Relaxed structures: RhTeS2

In RhTeS2, a fraction x of the Rh atoms was replaced by Ir. Every composition used one cell of 12 atoms with 3 of these sites, and the atoms and the lattice relaxed.

RhTeS2 (C2/m), relaxed in PBEsol:
{"group": "C2/m", "cell": {"a": 6.135, "b": 3.536, "c": 7.858, "beta": 104.51}, "sites": [["Rh", "2a", 0, 0, 0], ["S", "4i", 0.1178, 0.5, 0.8474], ["Te", "2d", 0, 0.5, 0.5]]}

RhTeS2 (C2/m), relaxed in HSE06:
{"group": "C2/m", "cell": {"a": 6.156, "b": 3.55, "c": 7.897, "beta": 105.04}, "sites": [["Rh", "2a", 0, 0, 0], ["S", "4i", 0.1157, 0.5, 0.8466], ["Te", "2d", 0, 0.5, 0.5]]}

RhTeS2 (C2/m), relaxed in HISS:
{"group": "C2/m", "cell": {"a": 6.138, "b": 3.541, "c": 7.884, "beta": 105.04}, "sites": [["Rh", "2a", 0, 0, 0], ["S", "4i", 0.1153, 0.5, 0.8457], ["Te", "2d", 0, 0.5, 0.5]]}

IrRh2Te3S6 (C2/m), unstable to distortion according to a learned potential, relaxed in r2SCAN:
{"group": "C2/m", "cell": {"a": 6.2, "b": 10.73, "c": 7.953, "beta": 105.04}, "sites": [["Ir", "2a", 0, 0, 0], ["Rh", "4g", 0, 0.3333, 0], ["S", "4i", 0.1164, 0.5, 0.8473], ["S", "8j", 0.1157, 0.1664, 0.8473], ["Te", "2d", 0, 0.5, 0.5], ["Te", "4h", 0, 0.167, 0.5]]}

IrRh2Te3S6 (C2/m), unstable to distortion according to a learned potential, relaxed in HSE06:
{"group": "C2/m", "cell": {"a": 6.175, "b": 10.676, "c": 7.899, "beta": 105.05}, "sites": [["Ir", "2a", 0, 0, 0], ["Rh", "4g", 0, 0.3333, 0], ["S", "4i", 0.1163, 0.5, 0.8476], ["S", "8j", 0.1162, 0.1667, 0.8477], ["Te", "2d", 0, 0.5, 0.5], ["Te", "4h", 0, 0.1678, 0.5]]}

IrRh2Te3S6 (C2/m), unstable to distortion according to a learned potential, relaxed in HISS:
{"group": "C2/m", "cell": {"a": 6.156, "b": 10.648, "c": 7.882, "beta": 105.05}, "sites": [["Ir", "2a", 0, 0, 0], ["Rh", "4g", 0, 0.3333, 0], ["S", "4i", 0.116, 0.5, 0.8468], ["S", "8j", 0.1158, 0.1667, 0.8468], ["Te", "2d", 0, 0.5, 0.5], ["Te", "4h", 0, 0.1676, 0.5]]}

Ir2RhTe3S6 (C2/m), unstable to distortion according to a learned potential, relaxed in r2SCAN:
{"group": "C2/m", "cell": {"a": 6.215, "b": 10.757, "c": 7.955, "beta": 105.08}, "sites": [["Ir", "4g", 0, 0.1667, 0], ["Rh", "2b", 0, 0.5, 0], ["S", "4i", 0.1157, 0, 0.8485], ["S", "8j", 0.1166, 0.333, 0.8485], ["Te", "2c", 0, 0, 0.5], ["Te", "4h", 0, 0.3336, 0.5]]}

Ir2RhTe3S6 (C2/m), unstable to distortion according to a learned potential, relaxed in HISS:
{"group": "C2/m", "cell": {"a": 6.169, "b": 10.685, "c": 7.881, "beta": 105.13}, "sites": [["Ir", "4g", 0, 0.1667, 0], ["Rh", "2b", 0, 0.5, 0], ["S", "4i", 0.1157, 0, 0.8479], ["S", "8j", 0.1161, 0.3332, 0.8479], ["Te", "2c", 0, 0, 0.5], ["Te", "4h", 0, 0.3339, 0.5]]}

IrTeS2 (C2/m), relaxed in PBEsol:
{"group": "C2/m", "cell": {"a": 6.189, "b": 3.572, "c": 7.883, "beta": 105.06}, "sites": [["Ir", "2a", 0, 0, 0], ["S", "4i", 0.1172, 0.5, 0.8506], ["Te", "2d", 0, 0.5, 0.5]]}

IrTeS2 (C2/m), relaxed in HSE06:
{"group": "C2/m", "cell": {"a": 6.207, "b": 3.581, "c": 7.897, "beta": 105.15}, "sites": [["Ir", "2a", 0, 0, 0], ["S", "4i", 0.1168, 0.5, 0.8499], ["Te", "2d", 0, 0.5, 0.5]]}

IrTeS2 (C2/m), relaxed in HISS:
{"group": "C2/m", "cell": {"a": 6.188, "b": 3.571, "c": 7.876, "beta": 105.16}, "sites": [["Ir", "2a", 0, 0, 0], ["S", "4i", 0.1165, 0.5, 0.8491], ["Te", "2d", 0, 0.5, 0.5]]}
